Relaxed structures: K3GeSe3

In K3GeSe3, one Ge atom in 4 was replaced by Ga or Pb. All runs used one cell of 28 atoms, in which the atoms and the lattice relaxed.

K3GeSe3 (C2/m), relaxed in r2SCAN:
{"group": "C2/m", "cell": {"a": 9.079, "b": 12.921, "c": 8.477, "beta": 116.69}, "sites": [["Ge", "4i", 0.1157, 0.5, 0.1514], ["K", "4e", 0.25, 0.25, 0], ["K", "4h", 0, 0.1634, 0.5], ["K", "4i", 0.2117, 0.5, 0.6821], ["Se", "4i", 0.1305, 0, 0.8658], ["Se", "8j", 0.0974, 0.3504, 0.3018]]}

K3GeSe3 (C2/m), relaxed in PBEsol:
{"group": "C2/m", "cell": {"a": 8.987, "b": 12.824, "c": 8.377, "beta": 116.44}, "sites": [["Ge", "4i", 0.1168, 0.5, 0.152], ["K", "4e", 0.25, 0.25, 0], ["K", "4h", 0, 0.1616, 0.5], ["K", "4i", 0.2095, 0.5, 0.6807], ["Se", "4i", 0.128, 0, 0.8689], ["Se", "8j", 0.0985, 0.3491, 0.3044]]}

K3GeSe3 (C2/m), relaxed in r2SCAN+rVV10:
{"group": "C2/m", "cell": {"a": 9.001, "b": 12.771, "c": 8.387, "beta": 116.45}, "sites": [["Ge", "4i", 0.1163, 0.5, 0.1516], ["K", "4e", 0.25, 0.25, 0], ["K", "4h", 0, 0.162, 0.5], ["K", "4i", 0.2113, 0.5, 0.681], ["Se", "4i", 0.1285, 0, 0.8673], ["Se", "8j", 0.098, 0.3487, 0.303]]}

Ga substituting for Ge in K3GeSe3 (C2/m), 1 in 4, spin-polarized, relaxed in r2SCAN:
28
Lattice="-9.1244 0 0.0086 0.7452 -6.4427 7.5372 0.7452 6.4427 7.5372" pbc="T T T"
Se -1.703 0 1.029
Ge -4.076 0 1.15
Se -4.824 -1.931 2.282
Se -4.824 1.931 2.282
K -7.704 0 2.417
K -1.939 -2.086 3.79
K -1.939 2.086 3.79
K -5.3 0 5.166
Se -8.136 -2.002 5.3
Se -8.136 2.002 5.3
Ga 0.128 0 6.211
Se -2.213 0 6.547
K -6.069 -3.222 7.53
K -1.517 -3.195 7.519
K -6.069 3.222 7.53
K -1.517 3.195 7.519
Se -5.515 0 8.566
Ge -7.868 0 8.722
Se 0.513 -1.948 9.816
Se 0.513 1.948 9.816
K -2.37 0 9.931
K -5.7 -2.111 11.325
K -5.7 2.111 11.325
K 0.097 0 12.712
Se -2.79 -1.927 12.792
Se -2.79 1.927 12.792
Ge -3.531 0 13.934
Se -5.902 0 14.072

Ga substituting for Ge in K3GeSe3 (C2/m), 1 in 4, spin-polarized, relaxed in PBEsol:
28
Lattice="-9.0409 0 -0.0149 0.7577 -6.3859 7.4555 0.7577 6.3859 7.4555" pbc="T T T"
Se -1.655 0 0.993
Ge -4.029 0 1.133
Se -4.776 -1.931 2.267
Se -4.776 1.931 2.267
K -7.619 0 2.381
K -1.915 -2.044 3.743
K -1.915 2.044 3.743
K -5.253 0 5.083
Se -8.054 -2.004 5.205
Se -8.054 2.004 5.205
Ga 0.132 0 6.147
Se -2.21 0 6.495
K -5.993 -3.194 7.432
K -1.485 -3.166 7.434
K -5.993 3.194 7.432
K -1.485 3.166 7.434
Se -5.408 0 8.424
Ge -7.766 0 8.594
Se 0.543 -1.952 9.725
Se 0.543 1.952 9.725
K -2.303 0 9.83
K -5.616 -2.064 11.182
K -5.616 2.064 11.182
Se -2.731 -1.928 12.622
K 0.119 0 12.558
Se -2.731 1.928 12.622
Ge -3.469 0 13.766
Se -5.842 0 13.922

Ga substituting for Ge in K3GeSe3 (C2/m), 1 in 4, spin-polarized, relaxed in r2SCAN+rVV10:
28
Lattice="-9.0519 0 -0.013 0.7571 -6.3654 7.4717 0.7571 6.3654 7.4717" pbc="T T T"
Se -1.665 0 1.005
Ge -4.035 0 1.132
Se -4.779 -1.929 2.26
Se -4.779 1.929 2.26
K -7.641 0 2.386
K -1.914 -2.045 3.752
K -1.914 2.045 3.752
K -5.248 0 5.097
Se -8.062 -2 5.226
Se -8.062 2 5.226
Ga 0.135 0 6.161
Se -2.204 0 6.492
K -6 -3.182 7.447
K -6 3.182 7.447
K -1.492 -3.159 7.454
K -1.492 3.159 7.454
Se -5.428 0 8.463
Ge -7.779 0 8.622
Se 0.536 -1.947 9.736
Se 0.536 1.947 9.736
K -2.327 0 9.843
K -5.626 -2.064 11.208
K -5.626 2.064 11.208
K 0.13 0 12.589
Se -2.738 -1.925 12.662
Se -2.738 1.925 12.662
Ge -3.475 0 13.801
Se -5.844 0 13.945

Pb substituting for Ge in K3GeSe3 (C2/m), 1 in 4, relaxed in r2SCAN:
28
Lattice="-9.1472 0 0.0251 0.7335 -6.5125 7.6745 0.7335 6.5125 7.6745" pbc="T T T"
Ge -4.09 0 1.146
Se -1.717 0 1.059
K -7.749 0 2.411
K -1.981 -2.104 3.881
K -1.981 2.104 3.881
K -5.357 0 5.144
Se -8.141 -2.114 5.237
Se -8.141 2.114 5.237
Se -2.415 0 6.649
Pb 0.243 0 6.592
K -6.103 -3.256 7.622
K -6.103 3.256 7.622
K -1.583 -3.26 7.701
K -1.583 3.26 7.701
Se -5.538 0 8.776
Ge -7.861 0 9.117
Se -4.115 -4.574 9.943
Se -4.115 4.574 9.943
Se 0.483 -1.957 10.077
Se 0.483 1.957 10.077
K -2.385 0 10.157
K -5.675 -2.122 11.51
K -5.675 2.122 11.51
K 0.098 0 12.989
Se -2.794 -1.928 13.052
Se -2.794 1.928 13.052
Ge -3.549 0 14.191
Se -5.917 0 14.311

Pb substituting for Ge in K3GeSe3 (C2/m), 1 in 4, relaxed in PBEsol:
28
Lattice="-9.0522 0 -0.0047 0.7506 -6.4632 7.5914 0.7506 6.4632 7.5914" pbc="T T T"
Se -1.664 0 1.022
Ge -4.038 0 1.126
K -7.654 0 2.371
K -1.956 -2.063 3.834
K -1.956 2.063 3.834
Se -8.048 -2.112 5.125
K -5.299 0 5.064
Se -8.048 2.112 5.125
Pb 0.25 0 6.513
Se -2.406 0 6.608
K -6.027 -3.231 7.518
K -6.027 3.231 7.518
K -1.546 -3.236 7.614
K -1.546 3.236 7.614
Se -5.406 0 8.614
Ge -7.732 0 8.989
Se -4.046 -4.524 9.838
Se -4.046 4.524 9.838
Se 0.524 -1.961 9.989
K -2.301 0 10.048
Se 0.524 1.961 9.989
K -5.572 -2.081 11.363
K -5.572 2.081 11.363
K 0.13 0 12.834
Se -2.718 -1.93 12.878
Se -2.718 1.93 12.878
Ge -3.474 0 14.016
Se -5.842 0 14.154

Pb substituting for Ge in K3GeSe3 (C2/m), 1 in 4, relaxed in r2SCAN+rVV10:
28
Lattice="-9.0703 0 -0.0023 0.7502 -6.4329 7.6061 0.7502 6.4329 7.6061" pbc="T T T"
Se -1.678 0 1.036
Ge -4.049 0 1.127
K -7.68 0 2.377
K -1.957 -2.061 3.836
K -1.957 2.061 3.836
K -5.305 0 5.08
Se -8.065 -2.113 5.159
Se -8.065 2.113 5.159
Pb 0.252 0 6.532
Se -2.4 0 6.596
K -6.034 -3.212 7.538
K -6.034 3.212 7.538
K -1.538 -3.218 7.623
K -1.538 3.218 7.623
Se -5.44 0 8.655
Ge -7.76 0 9.007
Se -4.054 -4.497 9.852
Se -4.054 4.497 9.852
Se 0.515 -1.957 9.993
Se 0.515 1.957 9.993
K -2.331 0 10.06
K -5.587 -2.072 11.385
K -5.587 2.072 11.385
Se -2.729 -1.926 12.915
K 0.139 0 12.859
Se -2.729 1.926 12.915
Ge -3.482 0 14.049
Se -5.847 0 14.174
